Relaxed structures: Fe3Ni

Films of Fe3Ni with (111) faces were cut to different thicknesses. Each has the bulk's composition, and bare surfaces. The in-plane lattice was held at the bulk's, and all atoms relaxed.

Fe3Ni (Pm-3m), spin-polarized, relaxed in PBEsol (GPAW):
{"group": "Pm-3m", "cell": {"a": 3.501}, "sites": [["Fe", "3d", 0, 0, 0.5], ["Ni", "1b", 0.5, 0.5, 0.5]]}

The (111) surface of Fe3Ni (Pm-3m), 4.0 Å film, spin-polarized, relaxed in PBEsol (GPAW):
8
Lattice="4.9516 0 0 -2.4758 4.2882 0 0 0 15.0111" pbc="T T F"
Fe -0.004 1.432 6.439
Fe 2.48 1.432 6.439
Fe -1.238 3.569 6.439
Ni 1.238 3.573 6.559
Ni 1.238 0.715 8.452
Fe 3.714 0.719 8.572
Fe -0.004 2.856 8.572
Fe 2.48 2.856 8.572

The (111) surface of Fe3Ni (Pm-3m), 6.0 Å film, spin-polarized, relaxed in PBEsol (GPAW):
12
Lattice="4.9516 0 0 -2.4758 4.2882 0 0 0 17.0221" pbc="T T F"
Fe 0.009 1.424 6.42
Fe 2.467 1.424 6.42
Fe -1.238 3.584 6.42
Ni 1.238 3.573 6.464
Ni 1.238 0.715 8.511
Fe 3.714 0.715 8.511
Fe 0 2.859 8.511
Fe 2.476 2.859 8.511
Fe 0.009 0.005 10.602
Fe 2.467 0.005 10.602
Ni -1.238 2.144 10.558
Fe 1.238 2.134 10.602

The (111) surface of Fe3Ni (Pm-3m), 8.0 Å film, spin-polarized, relaxed in PBEsol (GPAW):
16
Lattice="4.9516 0 0 -2.4758 4.2882 0 0 0 19.0332" pbc="T T F"
Fe 0.005 1.426 6.394
Fe 2.47 1.426 6.394
Fe -1.238 3.58 6.394
Ni 1.238 3.573 6.458
Ni 1.238 0.715 8.444
Fe 3.714 0.726 8.494
Fe -0.01 2.853 8.494
Fe 2.486 2.853 8.494
Fe 0.01 0.006 10.54
Fe 2.466 0.006 10.54
Fe 1.238 2.133 10.54
Ni -1.238 2.144 10.589
Fe -0.005 1.432 12.64
Fe 2.481 1.432 12.64
Fe -1.238 3.567 12.64
Ni 1.238 3.573 12.576
